Relaxed structures: Ga4AlP4As

In Ga4AlP4As, every P atom was replaced by N or Sb. Each began in the structure of Ga4AlP4As, and the atoms and the lattice relaxed within its symmetry.

Ga4AlP4As (I-4m2), relaxed in AM05 (VASP):
{"group": "I-4m2", "cell": {"a": 3.887, "c": 27.417}, "sites": [["Al", "2a", 0, 0, 0], ["As", "2c", 0, 0.5, 0.25], ["Ga", "4e", 0, 0, 0.1971], ["Ga", "4e", 0, 0, 0.4012], ["P", "4f", 0, 0.5, 0.0495], ["P", "4f", 0, 0.5, 0.648]]}

Ga4AlP4As (I-4m2), relaxed in r2SCAN+SOC (our DFT code):
{"group": "I-4m2", "cell": {"a": 3.891, "c": 27.46}, "sites": [["Al", "2a", 0, 0, 0], ["As", "2c", 0, 0.5, 0.25], ["Ga", "4e", 0, 0, 0.1973], ["Ga", "4e", 0, 0, 0.4012], ["P", "4f", 0, 0.5, 0.0494], ["P", "4f", 0, 0.5, 0.6481]]}

Ga4AlP4As (I-4m2), relaxed in MS0 (VASP):
{"group": "I-4m2", "cell": {"a": 3.901, "c": 27.534}, "sites": [["Al", "2a", 0, 0, 0], ["As", "2c", 0, 0.5, 0.25], ["Ga", "4e", 0, 0, 0.1978], ["Ga", "4e", 0, 0, 0.4015], ["P", "4f", 0, 0.5, 0.0491], ["P", "4f", 0, 0.5, 0.6482]]}

Ga4AlP4As (I-4m2), relaxed in HISS+SOC (our DFT code):
{"group": "I-4m2", "cell": {"a": 3.875, "c": 27.351}, "sites": [["Al", "2a", 0, 0, 0], ["As", "2c", 0, 0.5, 0.25], ["Ga", "4e", 0, 0, 0.1973], ["Ga", "4e", 0, 0, 0.4011], ["P", "4f", 0, 0.5, 0.0495], ["P", "4f", 0, 0.5, 0.6481]]}

Ga4AlP4As (I-4m2), relaxed in LDA (CP2K):
{"group": "I-4m2", "cell": {"a": 3.858, "c": 27.207}, "sites": [["Al", "2a", 0, 0, 0], ["As", "2c", 0, 0.5, 0.25], ["Ga", "4e", 0, 0, 0.1971], ["Ga", "4e", 0, 0, 0.4013], ["P", "4f", 0, 0.5, 0.0493], ["P", "4f", 0, 0.5, 0.648]]}

Ga4AlN4As (I-4m2), relaxed in PBEsol (our DFT code):
{"group": "I-4m2", "cell": {"a": 3.323, "c": 23.545}, "sites": [["Al", "2a", 0, 0, 0], ["As", "2c", 0, 0.5, 0.25], ["Ga", "4e", 0, 0, 0.179], ["Ga", "4e", 0, 0, 0.4126], ["N", "4f", 0, 0.5, 0.0415], ["N", "4f", 0, 0.5, 0.6333]]}

Ga4AlN4As (I-4m2), relaxed in r2SCAN+SOC (our DFT code):
{"group": "I-4m2", "cell": {"a": 3.333, "c": 23.4}, "sites": [["Al", "2a", 0, 0, 0], ["As", "2c", 0, 0.5, 0.25], ["Ga", "4e", 0, 0, 0.1796], ["Ga", "4e", 0, 0, 0.4125], ["N", "4f", 0, 0.5, 0.0415], ["N", "4f", 0, 0.5, 0.6335]]}

Ga4AlN4As (I-4m2), relaxed in HSE06 (our DFT code):
{"group": "I-4m2", "cell": {"a": 3.344, "c": 23.219}, "sites": [["Al", "2a", 0, 0, 0], ["As", "2c", 0, 0.5, 0.25], ["Ga", "4e", 0, 0, 0.1799], ["Ga", "4e", 0, 0, 0.4127], ["N", "4f", 0, 0.5, 0.0415], ["N", "4f", 0, 0.5, 0.6332]]}

Ga4AlN4As (I-4m2), relaxed in HISS+SOC (our DFT code):
{"group": "I-4m2", "cell": {"a": 3.328, "c": 22.986}, "sites": [["Al", "2a", 0, 0, 0], ["As", "2c", 0, 0.5, 0.25], ["Ga", "4e", 0, 0, 0.1803], ["Ga", "4e", 0, 0, 0.4124], ["N", "4f", 0, 0.5, 0.0418], ["N", "4f", 0, 0.5, 0.6334]]}

Ga4AlSb4As (I-4m2), relaxed in PBEsol (our DFT code):
{"group": "I-4m2", "cell": {"a": 4.283, "c": 29.942}, "sites": [["Al", "2a", 0, 0, 0], ["As", "2c", 0, 0.5, 0.25], ["Ga", "4e", 0, 0, 0.2056], ["Ga", "4e", 0, 0, 0.3966], ["Sb", "4f", 0, 0.5, 0.052], ["Sb", "4f", 0, 0.5, 0.6545]]}

Ga4AlSb4As (I-4m2), relaxed in AM05 (VASP):
{"group": "I-4m2", "cell": {"a": 4.293, "c": 30.036}, "sites": [["Al", "2a", 0, 0, 0], ["As", "2c", 0, 0.5, 0.25], ["Ga", "4e", 0, 0, 0.2055], ["Ga", "4e", 0, 0, 0.3966], ["Sb", "4f", 0, 0.5, 0.0521], ["Sb", "4f", 0, 0.5, 0.6544]]}

Ga4AlSb4As (I-4m2), relaxed in r2SCAN+SOC (our DFT code):
{"group": "I-4m2", "cell": {"a": 4.291, "c": 30.102}, "sites": [["Al", "2a", 0, 0, 0], ["As", "2c", 0, 0.5, 0.25], ["Ga", "4e", 0, 0, 0.2055], ["Ga", "4e", 0, 0, 0.3967], ["Sb", "4f", 0, 0.5, 0.0519], ["Sb", "4f", 0, 0.5, 0.6544]]}

Ga4AlSb4As (I-4m2), relaxed in MS0 (VASP):
{"group": "I-4m2", "cell": {"a": 4.304, "c": 30.002}, "sites": [["Al", "2a", 0, 0, 0], ["As", "2c", 0, 0.5, 0.25], ["Ga", "4e", 0, 0, 0.2053], ["Ga", "4e", 0, 0, 0.3969], ["Sb", "4f", 0, 0.5, 0.0521], ["Sb", "4f", 0, 0.5, 0.6542]]}

Ga4AlSb4As (I-4m2), relaxed in HSE06 (our DFT code):
{"group": "I-4m2", "cell": {"a": 4.294, "c": 30.143}, "sites": [["Al", "2a", 0, 0, 0], ["As", "2c", 0, 0.5, 0.25], ["Ga", "4e", 0, 0, 0.2054], ["Ga", "4e", 0, 0, 0.3969], ["Sb", "4f", 0, 0.5, 0.0517], ["Sb", "4f", 0, 0.5, 0.6542]]}

Ga4AlSb4As (I-4m2), relaxed in HISS+SOC (our DFT code):
{"group": "I-4m2", "cell": {"a": 4.264, "c": 29.968}, "sites": [["Al", "2a", 0, 0, 0], ["As", "2c", 0, 0.5, 0.25], ["Ga", "4e", 0, 0, 0.2054], ["Ga", "4e", 0, 0, 0.3967], ["Sb", "4f", 0, 0.5, 0.052], ["Sb", "4f", 0, 0.5, 0.6543]]}

Ga4AlSb4As (I-4m2), relaxed in LDA (CP2K):
{"group": "I-4m2", "cell": {"a": 4.247, "c": 29.683}, "sites": [["Al", "2a", 0, 0, 0], ["As", "2c", 0, 0.5, 0.25], ["Ga", "4e", 0, 0, 0.2053], ["Ga", "4e", 0, 0, 0.3968], ["Sb", "4f", 0, 0.5, 0.0518], ["Sb", "4f", 0, 0.5, 0.6543]]}
